Relaxed structures: WSi2

Films of WSi2 with (0001) faces were cut to different thicknesses. Each has the bulk's composition, and bare surfaces. The in-plane lattice was held at the bulk's, and all atoms relaxed.

The (0001) surface of WSi2 (P6222), 4.4 Å film, relaxed in r2SCAN (VASP):
6
Lattice="4.581 0 0 -2.2905 3.9672 0 0 0 15.202" pbc="T T F"
Si 0.039 1.345 6.418
Si 2.252 2.622 6.418
W 2.29 0 6.608
W 1.145 1.984 8.594
Si 3.397 0.639 8.784
Si -1.106 3.328 8.784

The (0001) surface of WSi2 (P6222), 4.4 Å film, relaxed in PBEsol (Quantum ESPRESSO):
6
Lattice="4.5743 0 0 -2.2871 3.9614 0 0 0 15.202" pbc="T T F"
Si 0.032 1.339 6.417
Si 2.255 2.623 6.417
W 2.287 0 6.613
W 1.144 1.981 8.589
Si 3.399 0.642 8.785
Si -1.112 3.32 8.785

The (0001) surface of WSi2 (P6222), 6.6 Å film, relaxed in r2SCAN (VASP):
9
Lattice="4.581 0 0 -2.2905 3.9672 0 0 0 17.4041" pbc="T T F"
Si 0.021 1.36 6.433
Si 2.269 2.607 6.433
W 2.29 0 6.685
Si 3.509 0.619 8.702
W 1.145 1.984 8.702
Si -1.219 3.349 8.702
W -1.145 1.984 10.719
Si 1.167 0.698 10.971
Si 1.124 3.269 10.971

The (0001) surface of WSi2 (P6222), 8.8 Å film, relaxed in r2SCAN (VASP):
12
Lattice="4.581 0 0 -2.2905 3.9672 0 0 0 19.6061" pbc="T T F"
Si 0.038 1.362 6.435
Si 2.253 2.605 6.435
W 2.29 0 6.697
Si 3.5 0.64 8.702
W 1.145 1.984 8.74
Si -1.209 3.327 8.702
Si 1.081 0.64 10.904
W -1.145 1.984 10.866
Si 1.209 3.327 10.904
W 2.29 0 12.909
Si -0.038 1.362 13.171
Si 2.328 2.605 13.171

The (0001) surface of WSi2 (P6222), 11.0 Å film, relaxed in r2SCAN (VASP):
15
Lattice="4.581 0 0 -2.2905 3.9672 0 0 0 21.8081" pbc="T T F"
Si 0.044 1.364 6.435
Si 2.247 2.603 6.435
W 2.29 0 6.695
Si 3.502 0.654 8.698
W 1.145 1.984 8.747
Si -1.212 3.313 8.698
Si 1.116 0.645 10.904
W -1.145 1.984 10.904
Si 1.174 3.323 10.904
W 2.29 0 13.061
Si -0.027 1.261 13.11
Si 2.317 2.706 13.11
W 1.145 1.984 15.113
Si 3.378 0.644 15.373
Si -1.087 3.323 15.373
